Computed properties of Pt4AsP6N (P1)

This crystal was derived from PtN2 (Pa-3) by replacing 75% of the N by P in an ordered pattern, then replacing 50% of the N by As in an ordered pattern.

Our DFT code relaxed the cell in r2SCAN, with our DFT code's soft PAW datasets, plane waves to 500 eV, Gaussian smearing of 0.02 eV. A copy was also relaxed with the hybrid HSE06 (VASP), PBEsol (our DFT code) and the machine-learned potential PET-OMAD-S.

Computing times, on virtual CPUs of a shared AMD EPYC server
Method | k-points | One run
r2SCAN (our DFT code) | 5×5×5 | 2.7 min on 1 CPU
r2SCAN (VASP) | 5×5×5 | not given
PBEsol (our DFT code) | 5×5×5 | 1.8 min on 1 CPU
LAK (VASP) | 5×5×5 | not given
v2-sregTM (VASP) | 5×5×5 | not given
r2SCAN0 (VASP) | 3×3×3 | not given
HSE06 (VASP) | 3×3×3 | not given
PET-OMAD-S | n/a | under 1 s on 1 CPU
One run is the wall time to compute the 12-atom cell from scratch, at fixed geometry with those k-points, plus any analysis of its bands, orbitals and charges, which differs between methods. Semilocal runs correct the energies, forces and stresses of HSE06 (VASP) for a coarse k-mesh, and a single run's time leaves them out.

Spin-orbit coupling is left out of the properties listed below, though the crystal holds Pt. The formation energy's elemental references include orthorhombic P. The HSE06 k-mesh is coarse, which can put its gap about 0.05 eV off.

The crystal is triclinic (P1). Its primitive cell in extended XYZ format, in Å:
12
Lattice="0.0078 -0.0114 -5.6912 -0.0096 5.6907 -0.0857 5.6831 -0.0097 -0.0076" pbc="T T T"
P 2.232 2.201 -2.272
P 3.464 3.452 -3.542
P 5.059 3.444 -0.685
P 0.646 2.219 -5.103
P 3.507 0.632 -5.054
P 0.454 5.225 -3.397
As 2.199 5.024 -0.718
N 5.172 0.498 -2.354
Pt 5.662 -0.019 -5.648
Pt 2.829 -0.009 -2.899
Pt 0.01 2.878 -2.901
Pt 2.863 2.784 -0.047

Property | r2SCAN | HSE06 | PBEsol | PET-OMAD-S
Band gap (eV) | 0.17 | 0.50 | 0.05 | n/a
Formation energy (eV/atom) | −0.544 | −0.578 | −0.536 | −0.544
Volume per atom (Å³) | 15.34 | 15.03 | 15.06 | 15.06
Bulk modulus (GPa) | n/a | n/a | 183 | 172
Shear modulus (GPa) | n/a | n/a | 103 | 93
Debye temperature from elasticity (K) | n/a | n/a | 436 | 416

At 0 K, r2SCAN finds no imaginary vibration at the zone centre. Its r2SCAN energy of mixing from Pt2P3N and Pt2AsP3 in the P21 structure is +41 meV/atom.